Trigonal Pb3In2S6 from first principles

Pb3In2S6 was derived from Zn3In2S6 (P3m1) by replacing Zn by Pb.

We optimised the atoms and lattice with plane-wave rev-vdW-DF2 in VASP, keeping the symmetry.

Computing times, on virtual CPUs of a shared server
Method | k-points | One run
rev-vdW-DF2 (VASP) | 7×7×2 | 4.1 min on 8 CPUs
One run is the wall time to compute the 11-atom cell from scratch, at fixed geometry with those k-points, plus any analysis of its bands, orbitals and charges, which differs between methods.

An atom moved by 1.0 Å as the cell relaxed, so its bonds may not be those that it was built with. A machine-learned potential finds that this structure, once disturbed, distorts and gains at least 121 meV per atom. The formation energy's elemental references include the S8 molecule.

Property | rev-vdW-DF2
Formation energy (eV/atom) | −0.464
Volume per atom (Å³) | 28.81

It has no band gap in rev-vdW-DF2.

The crystal is trigonal, P3m1 (No. 156), with a = 4.029 Å, c = 22.541 Å. Its sites are S 1b (1/3, 2/3, 0.1169), 1c (2/3, 1/3, 0.3241), 1b (1/3, 2/3, 0.8486), 1c (2/3, 1/3, 0.6543), 1c (2/3, 1/3, 0.0027), 1b (1/3, 2/3, 0.5327); Pb 1c (2/3, 1/3, 0.1808), 1b (1/3, 2/3, 0.3889), 1c (2/3, 1/3, 0.7775); In 1a (0, 0, 0.5896), 1b (1/3, 2/3, 0.9595). Pb has 4 S at 2.74 to 3.24 Å.